Relaxed structures: SrTa2V2O11

In SrTa2V2O11, every V atom was replaced by P, As, Nb or Sb. Each began in the structure of SrTa2V2O11, and the atoms and the lattice relaxed within its symmetry.

SrTa2V2O11 (Cm), relaxed in PBEsol (VASP):
{"group": "Cm", "cell": {"a": 9.539, "b": 5.551, "c": 9.486, "beta": 109.29}, "sites": [["O", "2a", 0.0985, 0.5, 0.9972], ["O", "2a", 0.2287, 0, 0.2679], ["O", "2a", 0.2456, 0.5, 0.79], ["O", "2a", 0.2692, 0, 0.0035], ["O", "2a", 0.4292, 0.5, 0.4722], ["O", "4b", 0.1928, 0.2503, 0.5147], ["O", "4b", 0.472, 0.2602, 0.2254], ["O", "4b", 0.473, 0.2595, 0.7469], ["Sr", "2a", 0.0009, 0, 0.0002], ["Ta", "2a", 0.084, 0, 0.3879], ["Ta", "2a", 0.3257, 0.5, 0.6135], ["V", "2a", 0.0725, 0.5, 0.8172], ["V", "2a", 0.3635, 0, 0.1835]]}

SrTa2P2O11 (Cm), relaxed in PBEsol (VASP):
{"group": "Cm", "cell": {"a": 8.978, "b": 5.273, "c": 9.779, "beta": 107.04}, "sites": [["O", "2a", 0.075, 0.5, 0.9633], ["O", "2a", 0.2335, 0.5, 0.7861], ["O", "2a", 0.2628, 0, 0.2939], ["O", "2a", 0.2742, 0, 0.0398], ["O", "2a", 0.4151, 0.5, 0.4585], ["O", "4b", 0.185, 0.2497, 0.5209], ["O", "4b", 0.4783, 0.2393, 0.2294], ["O", "4b", 0.4803, 0.2414, 0.7325], ["P", "2a", 0.0675, 0.5, 0.8071], ["P", "2a", 0.3709, 0, 0.1948], ["Sr", "2a", 0.4884, 0.5, 0.998], ["Ta", "2a", 0.0891, 0, 0.3862], ["Ta", "2a", 0.3296, 0.5, 0.6134]]}

SrTa2P2O11 (Cm), relaxed in r2SCAN (VASP):
{"group": "Cm", "cell": {"a": 8.952, "b": 5.268, "c": 9.812, "beta": 106.91}, "sites": [["O", "2a", 0.0749, 0.5, 0.96], ["O", "2a", 0.2321, 0.5, 0.7843], ["O", "2a", 0.2653, 0, 0.2956], ["O", "2a", 0.2761, 0, 0.0436], ["O", "2a", 0.4135, 0.5, 0.457], ["O", "4b", 0.1841, 0.2496, 0.5215], ["O", "4b", 0.4793, 0.238, 0.2306], ["O", "4b", 0.4801, 0.24, 0.7316], ["P", "2a", 0.0668, 0.5, 0.8052], ["P", "2a", 0.3724, 0, 0.1968], ["Sr", "2a", 0.4859, 0.5, 0.9978], ["Ta", "2a", 0.0899, 0, 0.387], ["Ta", "2a", 0.3296, 0.5, 0.6123]]}

SrTa2As2O11 (Cm), relaxed in PBEsol (VASP):
{"group": "Cm", "cell": {"a": 9.253, "b": 5.462, "c": 9.777, "beta": 107.49}, "sites": [["As", "2a", 0.0669, 0.5, 0.8097], ["As", "2a", 0.3727, 0, 0.1927], ["O", "2a", 0.0726, 0.5, 0.9821], ["O", "2a", 0.2444, 0.5, 0.7879], ["O", "2a", 0.2615, 0, 0.0227], ["O", "2a", 0.2632, 0, 0.3067], ["O", "2a", 0.4175, 0.5, 0.4586], ["O", "4b", 0.1837, 0.2525, 0.52], ["O", "4b", 0.4743, 0.2579, 0.729], ["O", "4b", 0.4868, 0.256, 0.2267], ["Sr", "2a", 0.4886, 0.5, 0.9965], ["Ta", "2a", 0.0909, 0, 0.3908], ["Ta", "2a", 0.3257, 0.5, 0.6077]]}

SrTa2As2O11 (Cm), relaxed in r2SCAN (VASP):
{"group": "Cm", "cell": {"a": 9.231, "b": 5.453, "c": 9.813, "beta": 107.37}, "sites": [["As", "2a", 0.0662, 0.5, 0.8078], ["As", "2a", 0.3737, 0, 0.1947], ["O", "2a", 0.0729, 0.5, 0.9786], ["O", "2a", 0.2425, 0.5, 0.786], ["O", "2a", 0.2637, 0, 0.0265], ["O", "2a", 0.2652, 0, 0.3077], ["O", "2a", 0.4162, 0.5, 0.4575], ["O", "4b", 0.183, 0.2523, 0.5204], ["O", "4b", 0.4742, 0.2561, 0.7281], ["O", "4b", 0.4872, 0.2541, 0.2282], ["Sr", "2a", 0.4869, 0.5, 0.9963], ["Ta", "2a", 0.0915, 0, 0.3915], ["Ta", "2a", 0.3258, 0.5, 0.6067]]}

SrTa2Nb2O11 (Cm), relaxed in PBEsol (VASP):
{"group": "Cm", "cell": {"a": 9.472, "b": 5.865, "c": 9.287, "beta": 106.93}, "sites": [["Nb", "2a", 0.0539, 0.5, 0.8149], ["Nb", "2a", 0.3926, 0, 0.1769], ["O", "2a", 0.0555, 0.5, 0.0099], ["O", "2a", 0.245, 0.5, 0.7975], ["O", "2a", 0.2567, 0, 0.9963], ["O", "2a", 0.2656, 0, 0.2975], ["O", "2a", 0.4288, 0.5, 0.4672], ["O", "4b", 0.1868, 0.2547, 0.517], ["O", "4b", 0.4605, 0.2699, 0.7383], ["O", "4b", 0.4931, 0.2803, 0.2243], ["Sr", "2a", 0.4982, 0.5, 0.9925], ["Ta", "2a", 0.0991, 0, 0.3904], ["Ta", "2a", 0.3173, 0.5, 0.6048]]}

SrTa2Nb2O11 (Cm), relaxed in r2SCAN (VASP):
{"group": "Cm", "cell": {"a": 9.571, "b": 5.837, "c": 9.38, "beta": 107.68}, "sites": [["Nb", "2a", 0.0586, 0.5, 0.8123], ["Nb", "2a", 0.3868, 0, 0.1831], ["O", "2a", 0.0647, 0.5, 0.0054], ["O", "2a", 0.2479, 0.5, 0.7943], ["O", "2a", 0.2584, 0, 0.999], ["O", "2a", 0.2595, 0, 0.2982], ["O", "2a", 0.4259, 0.5, 0.465], ["O", "4b", 0.1859, 0.2545, 0.5177], ["O", "4b", 0.4623, 0.2702, 0.736], ["O", "4b", 0.4913, 0.278, 0.2257], ["Sr", "2a", 0.4982, 0.5, 0.9937], ["Ta", "2a", 0.0956, 0, 0.3928], ["Ta", "2a", 0.3188, 0.5, 0.6043]]}

SrTa2Sb2O11 (Cm), relaxed in PBEsol (VASP):
{"group": "Cm", "cell": {"a": 9.342, "b": 5.887, "c": 9.339, "beta": 105.1}, "sites": [["O", "2a", 0.0518, 0.5, 0.0193], ["O", "2a", 0.2383, 0.5, 0.7961], ["O", "2a", 0.2469, 0, 0.9916], ["O", "2a", 0.2791, 0, 0.3069], ["O", "2a", 0.4322, 0.5, 0.4678], ["O", "4b", 0.0001, 0.2181, 0.2254], ["O", "4b", 0.1869, 0.2547, 0.5167], ["O", "4b", 0.4565, 0.2787, 0.7414], ["Sb", "2a", 0.0429, 0.5, 0.8138], ["Sb", "2a", 0.4011, 0, 0.1659], ["Sr", "2a", 0.4905, 0.5, 0.9904], ["Ta", "2a", 0.1092, 0, 0.3884], ["Ta", "2a", 0.3144, 0.5, 0.5998]]}

SrTa2As2O11 (Cm), held on the lattice of SrTa2V2O11, relaxed in HSE06 (VASP):
{"group": "Cm", "cell": {"a": 9.541, "b": 5.546, "c": 9.571, "beta": 109.31}, "sites": [["As", "2a", 0.0707, 0.5, 0.8157], ["As", "2a", 0.3625, 0, 0.1855], ["O", "2a", 0.0931, 0.5, 0.9942], ["O", "2a", 0.2341, 0, 0.2751], ["O", "2a", 0.2351, 0.5, 0.7809], ["O", "2a", 0.2659, 0, 0.0071], ["O", "2a", 0.4351, 0.5, 0.4752], ["O", "4b", 0.196, 0.2516, 0.5129], ["O", "4b", 0.471, 0.2515, 0.232], ["O", "4b", 0.4727, 0.2536, 0.7411], ["Sr", "2a", 0.499, 0.5, 0.0002], ["Ta", "2a", 0.0892, 0, 0.3901], ["Ta", "2a", 0.3292, 0.5, 0.6109]]}

SrTa2As2O11 (Cm), held on the lattice of SrTa2V2O11, relaxed in PBEsol (VASP):
{"group": "Cm", "cell": {"a": 9.539, "b": 5.551, "c": 9.487, "beta": 109.29}, "sites": [["As", "2a", 0.0726, 0.5, 0.8205], ["As", "2a", 0.362, 0, 0.1805], ["O", "2a", 0.0922, 0.5, 0.0019], ["O", "2a", 0.2343, 0, 0.2747], ["O", "2a", 0.2402, 0.5, 0.7875], ["O", "2a", 0.2625, 0, 0.999], ["O", "2a", 0.4314, 0.5, 0.4717], ["O", "4b", 0.1939, 0.2517, 0.5149], ["O", "4b", 0.4721, 0.2537, 0.2276], ["O", "4b", 0.4745, 0.256, 0.7424], ["Sr", "2a", 0.0003, 0, 0.0003], ["Ta", "2a", 0.088, 0, 0.3887], ["Ta", "2a", 0.3287, 0.5, 0.6125]]}

SrTa2As2O11 (Cm), held on the lattice of SrTa2V2O11, relaxed in r2SCAN (VASP):
{"group": "Cm", "cell": {"a": 9.539, "b": 5.555, "c": 9.532, "beta": 109.17}, "sites": [["As", "2a", 0.0714, 0.5, 0.818], ["As", "2a", 0.363, 0, 0.183], ["O", "2a", 0.0926, 0.5, 0.9976], ["O", "2a", 0.2357, 0, 0.2755], ["O", "2a", 0.2375, 0.5, 0.7848], ["O", "2a", 0.2657, 0, 0.0034], ["O", "2a", 0.4313, 0.5, 0.4716], ["O", "4b", 0.1939, 0.2515, 0.5149], ["O", "4b", 0.4721, 0.2516, 0.2296], ["O", "4b", 0.4741, 0.2541, 0.7414], ["Sr", "2a", 0.4989, 0.5, 0.0001], ["Ta", "2a", 0.0886, 0, 0.3895], ["Ta", "2a", 0.3285, 0.5, 0.6115]]}
